La3PdSn3Ge2 (P-62m)

The starting structure is a calculated one from the Alexandria database (agm002373909).

r2SCAN: meta-GGA DFT (our DFT code), gave the structure
HSE06: hybrid DFT (our DFT code), at the r2SCAN geometry
PBEsol: plane-wave DFT (our DFT code), relaxed for itself
PET-MAD-S 1.6: machine-learned potential, relaxed for itself

Computing times, on virtual CPUs of a shared Intel Xeon server
Method | k-points | One run
r2SCAN (our DFT code) | 5×5×7 | 2.6 min on 1 CPU
r2SCAN (VASP) | 5×5×7 | not given
PBEsol (our DFT code) | 5×5×7 | 70 s on 1 CPU
r2SCAN+SOC (our DFT code) | 5×5×7 | 3.7 min on 2 CPUs
HSE06 (our DFT code) | 5×5×7 | 5.1 min on 8 CPUs
PET-MAD-S 1.6 | n/a | under 1 s on 1 CPU
One run is the wall time to compute the 9-atom cell from scratch, at fixed geometry with those k-points, plus any analysis of its bands, orbitals and charges, which differs between methods.

HSE06 tends to make a metal's bands too wide and its moments too large, so a GGA is often nearer to measurement. The density of states is a broadened average over interpolated bands, and can be 20% or more from the value at the Fermi level itself.

The crystal is hexagonal, P-62m (No. 189), with a = 7.733 Å, c = 4.444 Å. Its sites are Ge 2d (1/3, 2/3, 1/2); Pd 1a (0, 0, 0); Sn 3g (0, 0.7604, 1/2); La 3f (0, 0.4015, 0).

Property | r2SCAN | HSE06 | PBEsol | PET-MAD-S 1.6
Formation energy (eV/atom) | −0.804 | n/a | −0.807 | −0.827
Volume per atom (Å³) | 25.57 | n/a | 24.59 | 25.34
Bulk modulus (GPa) | n/a | n/a | n/a | 60
Density of states at E_F (states/eV per atom) | 0.53 | 0.44 | 0.57 | n/a
Highest phonon at Γ (cm⁻¹) | n/a | n/a | 170 | 150

It has no band gap in r2SCAN. It has none in HSE06 either.

At 0 K, PBEsol finds it unstable, with imaginary vibration at the zone centre (down to 34i cm⁻¹).